Relaxed structures: EuIn2As2

One point defect at a time was put into EuIn2As2: As interstitial; In interstitial. The perfect cell has 30 atoms. Its lattice was held, and the atoms relaxed.

EuIn2As2 (P63/mmc), spin-polarized, relaxed in PBEsol:
{"group": "P6_3/mmc", "cell": {"a": 4.21, "c": 17.508}, "sites": [["As", "4f", "1/3", "2/3", 0.603], ["Eu", "2a", 0, 0, 0], ["In", "4f", "1/3", "2/3", 0.1706]]}

A neutral As interstitial in EuIn2As2 (P63/mmc), 30-atom cell, spin-polarized, relaxed in PBEsol:
31
Lattice="6.3156 3.6463 0 6.3156 -3.6463 0 0 0 -17.5076" pbc="T T T"
Eu 6.344 -3.483 -17.431
Eu 4.234 0.15 -17.432
Eu 8.44 0.163 -17.431
As 10.55 -1.059 -15.735
As 2.128 -1.027 -15.666
As 6.34 -1.027 -15.666
In 4.234 -2.328 -14.526
In 8.411 -2.225 -14.295
In 6.373 1.422 -14.295
As 4.234 1.079 -12.507
In 0.409 0.021 -12.071
In 8.059 0.021 -12.071
In 4.234 -1.533 -11.848
As 10.55 -0.992 -10.701
As 6.44 -1.369 -10.336
As 8.344 2.277 -10.336
Eu 4.234 0.07 -8.911
Eu 8.432 -0.067 -8.616
Eu 6.353 3.58 -8.616
As 4.234 -2.413 -6.93
As 2.159 1.164 -6.874
As 6.31 1.164 -6.874
In 6.345 -1.26 -5.71
In 10.55 -1.2 -5.71
In 8.439 2.386 -5.71
In 2.127 -1.094 -2.931
In 6.341 -1.094 -2.931
In 10.55 -1.081 -2.93
As 4.234 -2.296 -1.743
As 8.452 -2.303 -1.747
As 6.333 1.344 -1.747

A neutral In interstitial in EuIn2As2 (P63/mmc), 30-atom cell, spin-polarized, relaxed in PBEsol:
31
Lattice="6.3156 3.6463 0 6.3156 -3.6463 0 0 0 -17.5076" pbc="T T T"
Eu 6.278 -3.527 -17.454
Eu 4.182 0.154 -17.479
Eu 8.373 0.154 -17.479
As 6.278 -1.085 -15.738
As 2.129 -1.029 -15.672
As 10.427 -1.029 -15.672
In 6.278 1.416 -14.632
In 4.199 -2.228 -14.396
In 8.356 -2.228 -14.396
In 4.695 0.454 -12.418
In 7.86 0.454 -12.418
In 1.899 1.055 -11.567
In 10.656 1.055 -11.567
As 6.278 -1.074 -10.454
As 4.132 2.318 -10.397
As 8.424 2.318 -10.397
Eu 6.278 3.61 -8.738
Eu 4.161 -0.03 -8.611
Eu 8.394 -0.03 -8.611
As 8.36 -2.45 -6.865
As 6.278 1.225 -6.864
As 10.511 1.196 -6.865
In 6.278 -1.209 -5.689
In 10.481 -1.23 -5.694
In 8.39 2.416 -5.694
In 2.078 -1.095 -2.929
In 6.278 -1.099 -2.924
In 10.478 -1.095 -2.929
As 6.278 1.342 -1.763
As 4.178 -2.313 -1.744
As 8.378 -2.313 -1.744
